Relaxed structures: TiTa4

In TiTa4, every Ta atom was replaced by Zr, Nb or Hf. Each began in the structure of TiTa4, and the atoms and the lattice relaxed within its symmetry.

TiTa4 (R-3m), relaxed in LDA (VASP):
{"group": "R-3m", "cell": {"a": 4.59, "c": 13.986}, "sites": [["Ta", "6c", 0, 0, 0.2018], ["Ta", "6c", 0, 0, 0.399], ["Ti", "3a", 0, 0, 0]]}

TiZr4 (R-3m), unstable to distortion according to a learned potential, relaxed in LDA (VASP):
{"group": "R-3m", "cell": {"a": 4.832, "c": 14.932}, "sites": [["Ti", "3a", 0, 0, 0], ["Zr", "6c", 0, 0, 0.1981], ["Zr", "6c", 0, 0, 0.3947]]}

TiNb4 (R-3m), relaxed in LDA (VASP):
{"group": "R-3m", "cell": {"a": 4.629, "c": 13.833}, "sites": [["Nb", "6c", 0, 0, 0.2038], ["Nb", "6c", 0, 0, 0.4005], ["Ti", "3a", 0, 0, 0]]}

TiHf4 (R-3m), spin-polarized, unstable to distortion according to a learned potential, relaxed in LDA (VASP) (doubtful):
{"group": "R-3m", "cell": {"a": 4.808, "c": 14.654}, "sites": [["Hf", "6c", 0, 0, 0.1946], ["Hf", "6c", 0, 0, 0.3965], ["Ti", "3a", 0, 0, 0]]}

TiHf4 (R-3m), spin-polarized, unstable to distortion according to a learned potential, relaxed in r2SCAN (our DFT code) (doubtful):
{"group": "R-3m", "cell": {"a": 4.929, "c": 15.4}, "sites": [["Hf", "6c", 0, 0, 0.1825], ["Hf", "6c", 0, 0, 0.3988], ["Ti", "3a", 0, 0, 0]]}

TiHf4 (R-3m), held on the lattice of TiTa4, relaxed in PBEsol (our DFT code):
{"group": "R-3m", "cell": {"a": 4.623, "c": 14.096}, "sites": [["Hf", "6c", 0, 0, 0.1963], ["Hf", "6c", 0, 0, 0.396], ["Ti", "3a", 0, 0, 0]]}

TiHf4 (R-3m), held on the lattice of TiTa4, relaxed in LDA (VASP):
{"group": "R-3m", "cell": {"a": 4.59, "c": 13.986}, "sites": [["Hf", "6c", 0, 0, 0.1965], ["Hf", "6c", 0, 0, 0.3959], ["Ti", "3a", 0, 0, 0]]}

TiHf4 (R-3m), held on the lattice of TiTa4, relaxed in r2SCAN (our DFT code):
{"group": "R-3m", "cell": {"a": 4.665, "c": 14.191}, "sites": [["Hf", "6c", 0, 0, 0.1953], ["Hf", "6c", 0, 0, 0.3959], ["Ti", "3a", 0, 0, 0]]}
